Relaxed structures: HfMoP2

Films of HfMoP2 with (010) faces were cut to different thicknesses. Each has the bulk's composition, and bare surfaces. Indices refer to the conventional cell of the ordered crystal (Imm2). On the tetragonal axes of the simpler crystal in which Mo and Hf aren't told apart, (010) is of the type {100}. The in-plane lattice was held at the bulk's, and all atoms relaxed.

The (010) surface of HfMoP2 (Imm2), 8.6 Å film, relaxed in PBE (GPAW):
20
Lattice="11.5947 0 0 0 3.2645 0 0 0 19.8453" pbc="T T F"
P 7.083 0 6.405
Hf 11.312 0 6.49
P 3.711 1.632 6.6
Mo 8.832 1.632 6.696
P 1.006 1.632 8.101
Hf 5.816 1.632 8.063
Mo 2.884 0 8.25
P 9.629 0 8.323
Hf 0.068 0 9.923
P 6.763 0 9.923
P 3.869 1.632 9.923
Mo 8.64 1.632 9.923
P 9.629 0 11.522
Mo 2.884 0 11.596
P 1.006 1.632 11.744
Hf 5.816 1.632 11.782
Mo 8.832 1.632 13.15
P 3.711 1.632 13.246
P 7.083 0 13.44
Hf 11.312 0 13.355
